Monoclinic Ni7Cu3 from first principles

The starting structure is a calculated one from the Alexandria database (agm003291162).

We optimised the atoms and lattice with plane-wave PBEsol in VASP, keeping the symmetry. We then ran r2SCAN (VASP) on the result. For comparison we relaxed it with the machine-learned potential MACE-MPA-0 and BEEF-vdW (VASP).

Computing times, on virtual CPUs of a shared AMD EPYC server
Method | k-points | One run
PBEsol (VASP) | 9×9×6 | not given
BEEF-vdW (VASP) | 9×9×6 | not given
r2SCAN (VASP) | 9×9×6 | not given
MACE-MPA-0 | n/a | under 1 s on 1 CPU
PBEsol+DMFT (w2dynamics) | 10×8×10 | 28 min on 16 CPUs
One run is the wall time to compute the 10-atom cell from scratch, at fixed geometry with those k-points, plus any analysis of its bands, orbitals and charges, which differs between methods. DMFT's k-points and times are for primitive cells, which can have fewer atoms, and one run covers its bands and all the iterations of its loop.

BEEF-vdW is a GGA with nonlocal correlation for dispersion forces, fitted with surface chemistry in mind. The density of states is a broadened average over interpolated bands, and can be 20% or more from the value at the Fermi level itself. The spins were started parallel, and another order may lie lower.

data_Ni7Cu3
_symmetry_space_group_name_H-M 'C2/m'
_symmetry_Int_Tables_number 12
_cell_length_a 12.572
_cell_length_b 3.489
_cell_length_c 4.942
_cell_angle_alpha 90
_cell_angle_beta 101.2
_cell_angle_gamma 90
loop_
_atom_site_label
_atom_site_fract_x
_atom_site_fract_y
_atom_site_fract_z
Ni1 0 0 0
Ni2 0.2 0 0.5967
Ni3 0.6001 0 0.2997
Ni4 0.4016 0 0.2021
Cu1 0 0 0.5
Cu2 0.1997 0 0.0989

Formation energy (eV/atom): PBEsol gives 0.036, MACE-MPA-0 gives 0.043, BEEF-vdW gives 0.034
Spin moment per atom (μB): PBEsol gives 0.31, r2SCAN gives 0.39, BEEF-vdW gives 0.34
Volume per atom (Å³): PBEsol gives 10.63, MACE-MPA-0 gives 11.23, BEEF-vdW gives 11.37
Bulk modulus (GPa): MACE-MPA-0 gives 174
Density of states at E_F (states/eV per atom): PBEsol gives 1.21, r2SCAN gives 0.87, BEEF-vdW gives 1.17

It has no band gap in PBEsol, and the states at the Fermi level are mainly Ni d. Dynamical mean-field theory (PBEsol+DMFT in w2dynamics; U = 8.5 eV and J = 0.93 eV on Ni d) describes the paramagnet at 600 K. Such results depend on U and J. The paramagnet is a Fermi liquid. It has a mass enhancement of 2.2 and no large unscreened d moment.

At 0 K, MACE-MPA-0 finds no imaginary vibration in a supercell of 80 atoms. In PBEsol it is unstable against its elements.